Magnetic moments of RbMnPtF5 (Imma)

The starting structure is that of CsPdNiF5 (Imma), with Ni replaced by Mn, Pd replaced by Pt, and Cs replaced by Rb.

VASP relaxed the atoms and the lattice in PBE+U, with PBE PAW potentials (F, Mn_pv, Rb_sv, Pt), a 520 eV cutoff, Gaussian smearing of 0.05 eV, U = 3.9 eV on Mn d and 5×5×5 k-points along the computed cell's own vectors. r2SCAN was run once at that geometry, with no U, from the same starting spins. The spins are collinear and spin–orbit coupling is left out, so no moment has an orbital part. An atom's moment is the part within a sphere round it, so the atoms' moments needn't add up to the cell's. In a test, such moments on V to Ni lay typically 0.2 to 0.4 μB from measured ordered moments. In a test, a search of spin orders like the one below ended with antiparallel spins for three in four known antiferromagnets, and with parallel ones for seven in eight ferromagnets.

Computing times, on virtual CPUs of a shared server
Method | k-points | Work | Runs | Total CPU time
PBE+U (VASP) | 5×5×5 | 1 cell of 16 atoms, relaxed | 7 | 3.6 h
r2SCAN (VASP) | 5×5×5 | 1 cell of 16 atoms, fixed geometry | 1 | 83 min
A total includes any relaxation, mostly from another method's geometry, and further runs for band edges, spin states, other properties or references, whose cells and meshes can differ.

The PBE+U formation energy is against the pure elements, each relaxed by the same method but with no U on Mn. It includes the fitted corrections of Wang et al. (2021) that the Materials Project uses: −0.462 eV for each F and −1.668 eV for each Mn. In a test on known compounds, such values lay typically 0.05 eV per atom from measured enthalpies, and over 0.18 in one case of ten. It doesn't show whether the crystal is stable against other compounds.

The crystal is orthorhombic (Imma). Its 16-atom cell in POSCAR format:
RbMnPtF5
1.0
-3.3023 3.8514 5.4098
3.3023 -3.8514 5.4098
3.3023 3.8514 -5.4098
F Mn Rb Pt
10 2 2 2
Direct
0.9467 0.628 0.8117
0.0533 0.865 0.6813
0.6837 0.372 0.8187
0.3163 0.135 0.6883
0.0533 0.372 0.1883
0.9467 0.135 0.3187
0.3279 0.0779 0.25
0.6721 0.9221 0.75
0.6837 0.865 0.3117
0.3163 0.628 0.1813
0.5 0 0.5
0 0 0
0.351 0.601 0.75
0.649 0.399 0.25
0 0 0.5
0 0.5 0

Spin moments in μB, in the same order of atoms:
PBE+U: −0.02 −0.02 0.02 0.02 −0.02 −0.02 0.00 0.00 0.02 0.02 4.66 −4.66 0.00 0.00 0.00 0.00
r2SCAN: −0.02 −0.02 0.02 0.02 −0.02 −0.02 0.00 0.00 0.02 0.02 4.60 −4.60 0.00 0.00 0.00 0.00

Property | Method and value
Net spin moment of the 16-atom cell | PBE+U gives 0.00 μB, r2SCAN gives 0.00 μB
Formation energy | PBE+U gives −2.407 eV/atom
Volume | PBE+U gives 17.20 Å³ per atom

In PBE+U the state given has antiparallel spins that cancel, and a gap at the computed k-points. Its spins started with sizes of 5 μB on Mn. The crystal was first relaxed from a start with parallel spins, and one other pattern of signs was then tried at that geometry. That lay 4 meV per atom of Mn below the first state, so it was relaxed in its turn and is the one given. The first had parallel spins, with a net moment of 10.00 μB for this cell. So small a difference leaves the true order open. The relaxation kept the symmetry of the atoms and their starting spins. Any distortions of under 0.02 Å were then averaged out.